Relaxed structures: SnSTe

In SnSTe, every Sn atom was replaced by Ti, Hf or Pb. Each began in the structure of SnSTe, and the atoms and the lattice relaxed within its symmetry.

SnSTe (P63mc), relaxed in rVV10 (our DFT code):
{"group": "P6_3mc", "cell": {"a": 3.997, "c": 12.029}, "sites": [["S", "2b", "1/3", "2/3", 0.2579], ["Sn", "2b", "1/3", "2/3", 0.6366], ["Te", "2a", 0, 0, 0.4804]]}

SnSTe (P63mc), relaxed in LDA (GPAW):
{"group": "P6_3mc", "cell": {"a": 3.87, "c": 11.424}, "sites": [["S", "2b", "1/3", "2/3", 0.262], ["Sn", "2b", "1/3", "2/3", 0.6368], ["Te", "2a", 0, 0, 0.4762]]}

SnSTe (P63mc), relaxed in r2SCAN+rVV10 (our DFT code):
{"group": "P6_3mc", "cell": {"a": 3.898, "c": 12.389}, "sites": [["S", "2b", "1/3", "2/3", 0.2501], ["Sn", "2b", "1/3", "2/3", 0.6354], ["Te", "2a", 0, 0, 0.4895]]}

SnSTe (P63mc), relaxed in SCAN+rVV10 (VASP):
{"group": "P6_3mc", "cell": {"a": 3.887, "c": 12.444}, "sites": [["S", "2b", "1/3", "2/3", 0.2504], ["Sn", "2b", "1/3", "2/3", 0.6357], ["Te", "2a", 0, 0, 0.4889]]}

SnSTe (P63mc), relaxed in rev-vdW-DF2 (CP2K):
{"group": "P6_3mc", "cell": {"a": 4.009, "c": 11.848}, "sites": [["S", "2b", "1/3", "2/3", 0.2594], ["Sn", "2b", "1/3", "2/3", 0.636], ["Te", "2a", 0, 0, 0.4796]]}

TiSTe (P63mc), relaxed in rVV10 (our DFT code):
{"group": "P6_3mc", "cell": {"a": 3.622, "c": 12.695}, "sites": [["S", "2b", "1/3", "2/3", 0.2395], ["Te", "2a", 0, 0, 0.4925], ["Ti", "2b", "1/3", "2/3", 0.643]]}

TiSTe (P63mc), relaxed in LDA (GPAW):
{"group": "P6_3mc", "cell": {"a": 3.468, "c": 12.253}, "sites": [["S", "2b", "1/3", "2/3", 0.2448], ["Te", "2a", 0, 0, 0.4881], ["Ti", "2b", "1/3", "2/3", 0.6421]]}

TiSTe (P63mc), relaxed in r2SCAN+rVV10 (our DFT code):
{"group": "P6_3mc", "cell": {"a": 3.586, "c": 12.693}, "sites": [["S", "2b", "1/3", "2/3", 0.2381], ["Te", "2a", 0, 0, 0.4948], ["Ti", "2b", "1/3", "2/3", 0.6421]]}

TiSTe (P63mc), relaxed in SCAN+rVV10 (VASP):
{"group": "P6_3mc", "cell": {"a": 3.58, "c": 12.712}, "sites": [["S", "2b", "1/3", "2/3", 0.2377], ["Te", "2a", 0, 0, 0.495], ["Ti", "2b", "1/3", "2/3", 0.6423]]}

TiSTe (P63mc), relaxed in rev-vdW-DF2 (CP2K):
{"group": "P6_3mc", "cell": {"a": 3.586, "c": 12.649}, "sites": [["S", "2b", "1/3", "2/3", 0.2396], ["Te", "2a", 0, 0, 0.4926], ["Ti", "2b", "1/3", "2/3", 0.6428]]}

HfSTe (P63mc), relaxed in rVV10 (our DFT code):
{"group": "P6_3mc", "cell": {"a": 3.827, "c": 12.848}, "sites": [["Hf", "2b", "1/3", "2/3", 0.6409], ["S", "2b", "1/3", "2/3", 0.2424], ["Te", "2a", 0, 0, 0.4917]]}

HfSTe (P63mc), relaxed in LDA (GPAW):
{"group": "P6_3mc", "cell": {"a": 3.677, "c": 12.541}, "sites": [["Hf", "2b", "1/3", "2/3", 0.6407], ["S", "2b", "1/3", "2/3", 0.2457], ["Te", "2a", 0, 0, 0.4887]]}

HfSTe (P63mc), relaxed in r2SCAN+rVV10 (our DFT code):
{"group": "P6_3mc", "cell": {"a": 3.797, "c": 12.855}, "sites": [["Hf", "2b", "1/3", "2/3", 0.6402], ["S", "2b", "1/3", "2/3", 0.2404], ["Te", "2a", 0, 0, 0.4945]]}

HfSTe (P63mc), relaxed in SCAN+rVV10 (VASP):
{"group": "P6_3mc", "cell": {"a": 3.768, "c": 12.968}, "sites": [["Hf", "2b", "1/3", "2/3", 0.6406], ["S", "2b", "1/3", "2/3", 0.2391], ["Te", "2a", 0, 0, 0.4953]]}

HfSTe (P63mc), relaxed in rev-vdW-DF2 (CP2K):
{"group": "P6_3mc", "cell": {"a": 3.783, "c": 12.695}, "sites": [["Hf", "2b", "1/3", "2/3", 0.6409], ["S", "2b", "1/3", "2/3", 0.243], ["Te", "2a", 0, 0, 0.4911]]}

PbSTe (P63mc), unstable to distortion according to a learned potential, relaxed in rVV10 (our DFT code):
{"group": "P6_3mc", "cell": {"a": 4.198, "c": 11.444}, "sites": [["Pb", "2b", "1/3", "2/3", 0.6407], ["S", "2b", "1/3", "2/3", 0.2769], ["Te", "2a", 0, 0, 0.4574]]}

PbSTe (P63mc), unstable to distortion according to a learned potential, relaxed in LDA (GPAW):
{"group": "P6_3mc", "cell": {"a": 4.034, "c": 11.009}, "sites": [["Pb", "2b", "1/3", "2/3", 0.6396], ["S", "2b", "1/3", "2/3", 0.279], ["Te", "2a", 0, 0, 0.4565]]}

PbSTe (P63mc), unstable to distortion according to a learned potential, relaxed in r2SCAN+rVV10 (our DFT code):
{"group": "P6_3mc", "cell": {"a": 4.125, "c": 11.147}, "sites": [["Pb", "2b", "1/3", "2/3", 0.6389], ["S", "2b", "1/3", "2/3", 0.2749], ["Te", "2a", 0, 0, 0.4612]]}

PbSTe (P63mc), unstable to distortion according to a learned potential, relaxed in SCAN+rVV10 (VASP):
{"group": "P6_3mc", "cell": {"a": 4.099, "c": 11.099}, "sites": [["Pb", "2b", "1/3", "2/3", 0.6378], ["S", "2b", "1/3", "2/3", 0.2792], ["Te", "2a", 0, 0, 0.458]]}

PbSTe (P63mc), unstable to distortion according to a learned potential, relaxed in rev-vdW-DF2 (CP2K):
{"group": "P6_3mc", "cell": {"a": 4.177, "c": 11.425}, "sites": [["Pb", "2b", "1/3", "2/3", 0.6409], ["S", "2b", "1/3", "2/3", 0.277], ["Te", "2a", 0, 0, 0.4571]]}

PbSTe (P63mc), held on the lattice of SnSTe, relaxed in rVV10 (our DFT code):
{"group": "P6_3mc", "cell": {"a": 3.998, "c": 12.03}, "sites": [["Pb", "2b", "1/3", "2/3", 0.6425], ["S", "2b", "1/3", "2/3", 0.2772], ["Te", "2a", 0, 0, 0.4553]]}

PbSTe (P63mc), held on the lattice of SnSTe, relaxed in LDA (GPAW):
{"group": "P6_3mc", "cell": {"a": 3.871, "c": 11.423}, "sites": [["Pb", "2b", "1/3", "2/3", 0.6402], ["S", "2b", "1/3", "2/3", 0.2799], ["Te", "2a", 0, 0, 0.4549]]}

PbSTe (P63mc), held on the lattice of SnSTe, relaxed in r2SCAN+rVV10 (our DFT code):
{"group": "P6_3mc", "cell": {"a": 3.898, "c": 12.39}, "sites": [["Pb", "2b", "1/3", "2/3", 0.6436], ["S", "2b", "1/3", "2/3", 0.2716], ["Te", "2a", 0, 0, 0.4598]]}

PbSTe (P63mc), held on the lattice of SnSTe, relaxed in SCAN+rVV10 (VASP):
{"group": "P6_3mc", "cell": {"a": 3.887, "c": 12.439}, "sites": [["Pb", "2b", "1/3", "2/3", 0.644], ["S", "2b", "1/3", "2/3", 0.2761], ["Te", "2a", 0, 0, 0.4549]]}

PbSTe (P63mc), held on the lattice of SnSTe, relaxed in rev-vdW-DF2 (CP2K):
{"group": "P6_3mc", "cell": {"a": 4.01, "c": 11.842}, "sites": [["Pb", "2b", "1/3", "2/3", 0.6423], ["S", "2b", "1/3", "2/3", 0.2773], ["Te", "2a", 0, 0, 0.4554]]}
